Crystal record: TaCuAl (Imma)

The starting structure is a calculated one from the Alexandria database (agm005696532).

How was it computed?
Structure relaxed by r2SCAN in our DFT code. Relaxed separately: PBEsol (our DFT code).

Computing times, on virtual CPUs of a shared AMD EPYC server
Method | k-points | One run
r2SCAN (our DFT code) | 11×11×11 | 76 s on 1 CPU
PBEsol (our DFT code) | 11×11×11 | 56 s on 1 CPU
LAK (VASP) | 11×11×11 | not given
HSE06 (our DFT code) | 9×9×9 | 1.8 min on 8 CPUs
HISS (our DFT code) | 9×9×9 | 90 s on 8 CPUs
One run is the wall time to compute the 6-atom cell from scratch, at fixed geometry with those k-points, plus any analysis of its bands, orbitals and charges, which differs between methods.

The plasma energy is the unscreened one, from the bands' slopes on the Fermi surface, which was sampled on a fine grid of its own, and not on the k-mesh. It is not the plasmon's energy, which is shifted by transitions between bands. Among metals that have been measured, Drude fits to optical data mostly come within 10% of such values for simple and noble metals. They are up to about 40% lower for transition metals and their compounds, and lower still for strongly correlated ones. The mean over directions is a root mean square. Spin-orbit coupling can matter with Ta: in tests on metals with 5d elements, it lowered the plasma energy by 5% typically and 17% at most. The resistivity is only the part that phonons cause in a perfect, ordered crystal, by the Boltzmann equation with harmonic phonons and no thermal expansion. In tests, half of 74 compounds measured 1.1 to 2 times r2SCAN's value, or 1.2 to 2.1 times PBEsol's, in part from their defects. A quarter measured more, carbides often several times as much, and a few about a third less than was computed. Spin-orbit coupling is left out, and can matter with Ta: in tests with Ta, W, Re, Ir and Pt, leaving it out put the resistivity 4 to 36% low. The mean over directions is the inverse of the mean conductivity, and is near a polycrystal's value.

What does the calculation predict?
Method | Formation energy (eV/atom) | Volume per atom (Å³) | Resistivity from phonons at 300 K (mean over directions), in μΩ cm | Drude plasma energy (mean over directions), in eV
r2SCAN | −0.323 | 14.32 | 23.0 | 3.74
PBEsol | −0.280 | 14.15 | 23.8 | 3.59

It has no band gap in r2SCAN, and the states at the Fermi level are mainly Ta d. It has none in HSE06 or HISS either.

What is known of its stability?
At 0 K, r2SCAN finds no imaginary vibration in a supercell of 384 atoms.

Where are the atoms?
The crystal is orthorhombic (Imma). Its primitive cell in POSCAR format:
TaCuAl
1.0
-2.4573 2.5233 3.4632
2.4573 -2.5233 3.4632
2.4573 2.5233 -3.4632
Al Cu Ta
2 2 2
Direct
0.5 0 0.5
0 0 0
0 0.5 0
0 0 0.5
0.377 0.627 0.75
0.623 0.373 0.25